Relaxed structures: SbNS2Cl6

Hydrostatic pressure was applied to SbNS2Cl6. The atoms and the lattice relaxed at each pressure.

SbNS2Cl6 (Immm), relaxed in HSE06+D3 (VASP):
{"group": "Immm", "cell": {"a": 7.167, "b": 8.039, "c": 9.499}, "sites": [["Cl", "4g", 0, 0.2946, 0], ["Cl", "8m", 0.2374, 0, 0.1758], ["N", "2c", 0, 0, 0.5], ["S", "4h", 0, 0.1835, 0.5], ["Sb", "2a", 0, 0, 0]]}

SbNS2Cl6 (Immm), relaxed in rev-vdW-DF2 (Quantum ESPRESSO):
{"group": "Immm", "cell": {"a": 7.03, "b": 7.904, "c": 9.225}, "sites": [["Cl", "4g", 0, 0.3043, 0], ["Cl", "8m", 0.2473, 0, 0.1837], ["N", "2c", 0, 0, 0.5], ["S", "4h", 0, 0.1907, 0.5], ["Sb", "2a", 0, 0, 0]]}

SbNS2Cl6 (Immm), relaxed in r2SCAN+D3(BJ) (VASP):
{"group": "Immm", "cell": {"a": 7.003, "b": 7.892, "c": 9.168}, "sites": [["Cl", "4g", 0, 0.3009, 0], ["Cl", "8m", 0.2445, 0, 0.1827], ["N", "2c", 0, 0, 0.5], ["S", "4h", 0, 0.1882, 0.5], ["Sb", "2a", 0, 0, 0]]}

SbNS2Cl6 (Immm), at 2 GPa, relaxed in HSE06+D3 (VASP):
{"group": "Immm", "cell": {"a": 6.877, "b": 7.741, "c": 8.96}, "sites": [["Cl", "4g", 0, 0.3037, 0], ["Cl", "8m", 0.2474, 0, 0.1849], ["N", "2c", 0, 0, 0.5], ["S", "4h", 0, 0.1903, 0.5], ["Sb", "2a", 0, 0, 0]]}

SbNS2Cl6 (Immm), at 2 GPa, relaxed in rev-vdW-DF2 (Quantum ESPRESSO):
{"group": "Immm", "cell": {"a": 6.83, "b": 7.692, "c": 8.806}, "sites": [["Cl", "4g", 0, 0.3102, 0], ["Cl", "8m", 0.2455, 0.5, 0.3092], ["N", "2c", 0, 0, 0.5], ["S", "4h", 0, 0.1957, 0.5], ["Sb", "2a", 0, 0, 0]]}

SbNS2Cl6 (Immm), at 2 GPa, relaxed in r2SCAN+D3(BJ) (VASP):
{"group": "Immm", "cell": {"a": 6.808, "b": 7.687, "c": 8.787}, "sites": [["Cl", "4g", 0, 0.3067, 0], ["Cl", "8m", 0.2486, 0.5, 0.3108], ["N", "2c", 0, 0, 0.5], ["S", "4h", 0, 0.193, 0.5], ["Sb", "2a", 0, 0, 0]]}

SbNS2Cl6 (Immm), at 4 GPa, relaxed in HSE06+D3 (VASP):
{"group": "Immm", "cell": {"a": 6.726, "b": 7.586, "c": 8.679}, "sites": [["Cl", "4g", 0, 0.3079, 0], ["Cl", "8m", 0.2473, 0.5, 0.3103], ["N", "2c", 0, 0, 0.5], ["S", "4h", 0, 0.1939, 0.5], ["Sb", "2a", 0, 0, 0]]}

SbNS2Cl6 (Immm), at 4 GPa, relaxed in rev-vdW-DF2 (Quantum ESPRESSO):
{"group": "Immm", "cell": {"a": 6.711, "b": 7.566, "c": 8.567}, "sites": [["Cl", "4g", 0, 0.3132, 0], ["Cl", "8m", 0.2414, 0.5, 0.3052], ["N", "2c", 0, 0, 0.5], ["S", "4h", 0, 0.1988, 0.5], ["Sb", "2a", 0, 0, 0]]}

SbNS2Cl6 (Immm), at 4 GPa, relaxed in r2SCAN+D3(BJ) (VASP):
{"group": "Immm", "cell": {"a": 6.69, "b": 7.562, "c": 8.564}, "sites": [["Cl", "4g", 0, 0.3098, 0], ["Cl", "8m", 0.2446, 0.5, 0.307], ["N", "2c", 0, 0, 0.5], ["S", "4h", 0, 0.196, 0.5], ["Sb", "2a", 0, 0, 0]]}

SbNS2Cl6 (Immm), at 6 GPa, relaxed in HSE06+D3 (VASP):
{"group": "Immm", "cell": {"a": 6.622, "b": 7.479, "c": 8.485}, "sites": [["Cl", "4g", 0, 0.3106, 0], ["Cl", "8m", 0.2437, 0.5, 0.307], ["N", "2c", 0, 0, 0.5], ["S", "4h", 0, 0.1965, 0.5], ["Sb", "2a", 0, 0, 0]]}

SbNS2Cl6 (Immm), at 6 GPa, relaxed in rev-vdW-DF2 (Quantum ESPRESSO):
{"group": "Immm", "cell": {"a": 6.624, "b": 7.473, "c": 8.396}, "sites": [["Cl", "4g", 0, 0.3151, 0], ["Cl", "8m", 0.2386, 0.5, 0.3025], ["N", "2c", 0, 0, 0.5], ["S", "4h", 0, 0.2012, 0.5], ["Sb", "2a", 0, 0, 0]]}

SbNS2Cl6 (Immm), at 6 GPa, relaxed in r2SCAN+D3(BJ) (VASP):
{"group": "Immm", "cell": {"a": 6.603, "b": 7.469, "c": 8.402}, "sites": [["Cl", "4g", 0, 0.3119, 0], ["Cl", "8m", 0.2417, 0.5, 0.3043], ["N", "2c", 0, 0, 0.5], ["S", "4h", 0, 0.1982, 0.5], ["Sb", "2a", 0, 0, 0]]}

SbNS2Cl6 (Immm), at 8 GPa, relaxed in HSE06+D3 (VASP):
{"group": "Immm", "cell": {"a": 6.541, "b": 7.396, "c": 8.336}, "sites": [["Cl", "4g", 0, 0.3125, 0], ["Cl", "8m", 0.241, 0.5, 0.3045], ["N", "2c", 0, 0, 0.5], ["S", "4h", 0, 0.1986, 0.5], ["Sb", "2a", 0, 0, 0]]}

SbNS2Cl6 (Immm), at 8 GPa, relaxed in rev-vdW-DF2 (Quantum ESPRESSO):
{"group": "Immm", "cell": {"a": 6.555, "b": 7.397, "c": 8.261}, "sites": [["Cl", "4g", 0, 0.3165, 0], ["Cl", "8m", 0.2365, 0.5, 0.3003], ["N", "2c", 0, 0, 0.5], ["S", "4h", 0, 0.2031, 0.5], ["Sb", "2a", 0, 0, 0]]}

SbNS2Cl6 (Immm), at 8 GPa, relaxed in r2SCAN+D3(BJ) (VASP):
{"group": "Immm", "cell": {"a": 6.534, "b": 7.394, "c": 8.273}, "sites": [["Cl", "4g", 0, 0.3135, 0], ["Cl", "8m", 0.2396, 0.5, 0.3023], ["N", "2c", 0, 0, 0.5], ["S", "4h", 0, 0.2001, 0.5], ["Sb", "2a", 0, 0, 0]]}
